HfVW2N2 (Amm2)

HfVW2N2 was derived from TiVMo2N2 (Amm2; itself made from Ti2N by substitution) by replacing Ti by Hf, then replacing Mo by W.

We optimised the atoms and lattice with plane-wave PBEsol in our DFT code, keeping the symmetry. For comparison we relaxed it with the hybrid HSE06 (our DFT code) and the machine-learned potential MACE-MPA-0.

Computing times, on virtual CPUs of a shared AMD EPYC server
Method | k-points | One run
PBEsol (our DFT code) | 13×8×8 | 66 s on 1 CPU
v2-sregTM (VASP) | 13×8×8 | not given
r2SCAN (VASP) | 13×8×8 | not given
HSE06 (our DFT code) | 11×7×7 | 56 s on 6 CPUs
HSE06 (VASP) | 10×6×6 | not given
MACE-MPA-0 | n/a | under 1 s on 1 CPU
PBEsol+DMFT (w2dynamics) | 14×8×8 | not given
One run is the wall time to compute the 6-atom cell from scratch, at fixed geometry with those k-points, plus any analysis of its bands, orbitals and charges, which differs between methods. HSE06 (VASP) takes its exact exchange from every second k-point along each axis. DMFT's k-points and times are for primitive cells, which can have fewer atoms, and one run covers its bands and all the iterations of its loop.

A machine-learned potential finds that this structure, once disturbed, distorts and gains at least 92 meV per atom. HSE06 tends to make a metal's bands too wide and its moments too large, so a GGA is often nearer to measurement. The density of states is a broadened average over interpolated bands, and can be 20% or more from the value at the Fermi level itself.

data_HfVW2N2
_symmetry_space_group_name_H-M 'Amm2'
_symmetry_Int_Tables_number 38
_cell_length_a 2.969
_cell_length_b 7.062
_cell_length_c 7.099
_cell_angle_alpha 90
_cell_angle_beta 90
_cell_angle_gamma 90
loop_
_atom_site_label
_atom_site_fract_x
_atom_site_fract_y
_atom_site_fract_z
N1 0.5 0 0.478
N2 0 0 0.0215
Hf1 0 0 0.7128
V1 0 0 0.2908
W1 0.5 0.2854 0.4985

Formation energy (eV/atom): PBEsol gives −0.649, HSE06 gives −0.512, MACE-MPA-0 gives −0.557
Volume per atom (Å³): PBEsol gives 12.40, HSE06 gives 12.43, MACE-MPA-0 gives 12.69
Density of states at E_F (states/eV per atom): PBEsol gives 0.56, HSE06 gives 0.40

It has no band gap in PBEsol, and the states at the Fermi level are mainly W d and V d. It has none in HSE06 either. Dynamical mean-field theory (PBEsol+DMFT in w2dynamics; U = 5.8 eV and J = 0.64 eV on V d; a static U of 6 eV on N p) describes the paramagnet at 600 K. Such results depend on U and J, and some true Mott insulators stay metals. The paramagnet is a Fermi liquid. It has a mass enhancement of 1.1 and no large unscreened d moment.

At 0 K, MACE-MPA-0 finds it unstable, with imaginary vibration at the zone centre (down to 79i cm⁻¹).